Relaxed structures: Ta3W2Ru

In Ta3W2Ru, every Ta atom was replaced by Ti or Mo. Each began in the structure of Ta3W2Ru, and the atoms and the lattice relaxed within its symmetry.

Ta3W2Ru (P4/mmm), relaxed in SOGGA11 (VASP):
{"group": "P4/mmm", "cell": {"a": 3.223, "c": 9.715}, "sites": [["Ru", "1d", 0.5, 0.5, 0.5], ["Ta", "1a", 0, 0, 0], ["Ta", "2g", 0, 0, 0.3343], ["W", "2h", 0.5, 0.5, 0.1697]]}

Ta3W2Ru (P4/mmm), relaxed in TPSS (VASP):
{"group": "P4/mmm", "cell": {"a": 3.198, "c": 9.633}, "sites": [["Ru", "1d", 0.5, 0.5, 0.5], ["Ta", "1a", 0, 0, 0], ["Ta", "2g", 0, 0, 0.3343], ["W", "2h", 0.5, 0.5, 0.1691]]}

Ta3W2Ru (P4/mmm), relaxed in optB88-vdW (CP2K):
{"group": "P4/mmm", "cell": {"a": 3.211, "c": 9.673}, "sites": [["Ru", "1d", 0.5, 0.5, 0.5], ["Ta", "1a", 0, 0, 0], ["Ta", "2g", 0, 0, 0.3343], ["W", "2h", 0.5, 0.5, 0.1694]]}

Ti3W2Ru (P4/mmm), relaxed in PBEsol (our DFT code):
{"group": "P4/mmm", "cell": {"a": 3.082, "c": 9.49}, "sites": [["Ru", "1d", 0.5, 0.5, 0.5], ["Ti", "1a", 0, 0, 0], ["Ti", "2g", 0, 0, 0.3407], ["W", "2h", 0.5, 0.5, 0.1674]]}

Ti3W2Ru (P4/mmm), relaxed in SOGGA11 (VASP):
{"group": "P4/mmm", "cell": {"a": 3.133, "c": 9.704}, "sites": [["Ru", "1d", 0.5, 0.5, 0.5], ["Ti", "1a", 0, 0, 0], ["Ti", "2g", 0, 0, 0.3413], ["W", "2h", 0.5, 0.5, 0.1679]]}

Ti3W2Ru (P4/mmm), relaxed in TPSS (VASP):
{"group": "P4/mmm", "cell": {"a": 3.093, "c": 9.527}, "sites": [["Ru", "1d", 0.5, 0.5, 0.5], ["Ti", "1a", 0, 0, 0], ["Ti", "2g", 0, 0, 0.3403], ["W", "2h", 0.5, 0.5, 0.1671]]}

Ti3W2Ru (P4/mmm), relaxed in HSE06 (our DFT code):
{"group": "P4/mmm", "cell": {"a": 3.095, "c": 9.559}, "sites": [["Ru", "1d", 0.5, 0.5, 0.5], ["Ti", "1a", 0, 0, 0], ["Ti", "2g", 0, 0, 0.3414], ["W", "2h", 0.5, 0.5, 0.1667]]}

Ti3W2Ru (P4/mmm), relaxed in optB88-vdW (CP2K):
{"group": "P4/mmm", "cell": {"a": 3.113, "c": 9.584}, "sites": [["Ru", "1d", 0.5, 0.5, 0.5], ["Ti", "1a", 0, 0, 0], ["Ti", "2g", 0, 0, 0.3404], ["W", "2h", 0.5, 0.5, 0.1675]]}

Mo3W2Ru (P4/mmm), unstable to distortion according to a learned potential, relaxed in PBEsol (our DFT code):
{"group": "P4/mmm", "cell": {"a": 3.127, "c": 9.335}, "sites": [["Mo", "1a", 0, 0, 0], ["Mo", "2g", 0, 0, 0.3314], ["Ru", "1d", 0.5, 0.5, 0.5], ["W", "2h", 0.5, 0.5, 0.1693]]}

Mo3W2Ru (P4/mmm), unstable to distortion according to a learned potential, relaxed in SOGGA11 (VASP):
{"group": "P4/mmm", "cell": {"a": 3.147, "c": 9.415}, "sites": [["Mo", "1a", 0, 0, 0], ["Mo", "2g", 0, 0, 0.33], ["Ru", "1d", 0.5, 0.5, 0.5], ["W", "2h", 0.5, 0.5, 0.1696]]}

Mo3W2Ru (P4/mmm), unstable to distortion according to a learned potential, relaxed in TPSS (VASP):
{"group": "P4/mmm", "cell": {"a": 3.14, "c": 9.391}, "sites": [["Mo", "1a", 0, 0, 0], ["Mo", "2g", 0, 0, 0.331], ["Ru", "1d", 0.5, 0.5, 0.5], ["W", "2h", 0.5, 0.5, 0.169]]}

Mo3W2Ru (P4/mmm), unstable to distortion according to a learned potential, relaxed in HSE06 (our DFT code):
{"group": "P4/mmm", "cell": {"a": 3.123, "c": 9.403}, "sites": [["Mo", "1a", 0, 0, 0], ["Mo", "2g", 0, 0, 0.3305], ["Ru", "1d", 0.5, 0.5, 0.5], ["W", "2h", 0.5, 0.5, 0.1692]]}

Mo3W2Ru (P4/mmm), unstable to distortion according to a learned potential, relaxed in optB88-vdW (CP2K):
{"group": "P4/mmm", "cell": {"a": 3.157, "c": 9.439}, "sites": [["Mo", "1a", 0, 0, 0], ["Mo", "2g", 0, 0, 0.3303], ["Ru", "1d", 0.5, 0.5, 0.5], ["W", "2h", 0.5, 0.5, 0.1692]]}

Mo3W2Ru (P4/mmm), held on the lattice of Ta3W2Ru, relaxed in r2SCAN (our DFT code):
{"group": "P4/mmm", "cell": {"a": 3.2, "c": 9.651}, "sites": [["Mo", "1a", 0, 0, 0], ["Mo", "2g", 0, 0, 0.3291], ["Ru", "1d", 0.5, 0.5, 0.5], ["W", "2h", 0.5, 0.5, 0.1689]]}

Mo3W2Ru (P4/mmm), held on the lattice of Ta3W2Ru, relaxed in PBEsol (our DFT code):
{"group": "P4/mmm", "cell": {"a": 3.185, "c": 9.586}, "sites": [["Mo", "1a", 0, 0, 0], ["Mo", "2g", 0, 0, 0.3296], ["Ru", "1d", 0.5, 0.5, 0.5], ["W", "2h", 0.5, 0.5, 0.1689]]}

Mo3W2Ru (P4/mmm), held on the lattice of Ta3W2Ru, relaxed in SOGGA11 (VASP):
{"group": "P4/mmm", "cell": {"a": 3.223, "c": 9.715}, "sites": [["Mo", "1a", 0, 0, 0], ["Mo", "2g", 0, 0, 0.3273], ["Ru", "1d", 0.5, 0.5, 0.5], ["W", "2h", 0.5, 0.5, 0.1692]]}

Mo3W2Ru (P4/mmm), held on the lattice of Ta3W2Ru, relaxed in TPSS (VASP):
{"group": "P4/mmm", "cell": {"a": 3.198, "c": 9.633}, "sites": [["Mo", "1a", 0, 0, 0], ["Mo", "2g", 0, 0, 0.3293], ["Ru", "1d", 0.5, 0.5, 0.5], ["W", "2h", 0.5, 0.5, 0.1686]]}

Mo3W2Ru (P4/mmm), held on the lattice of Ta3W2Ru, relaxed in HSE06 (our DFT code):
{"group": "P4/mmm", "cell": {"a": 3.19, "c": 9.672}, "sites": [["Mo", "1a", 0, 0, 0], ["Mo", "2g", 0, 0, 0.3288], ["Ru", "1d", 0.5, 0.5, 0.5], ["W", "2h", 0.5, 0.5, 0.169]]}

Mo3W2Ru (P4/mmm), held on the lattice of Ta3W2Ru, relaxed in optB88-vdW (CP2K):
{"group": "P4/mmm", "cell": {"a": 3.211, "c": 9.673}, "sites": [["Mo", "1a", 0, 0, 0], ["Mo", "2g", 0, 0, 0.3286], ["Ru", "1d", 0.5, 0.5, 0.5], ["W", "2h", 0.5, 0.5, 0.1688]]}
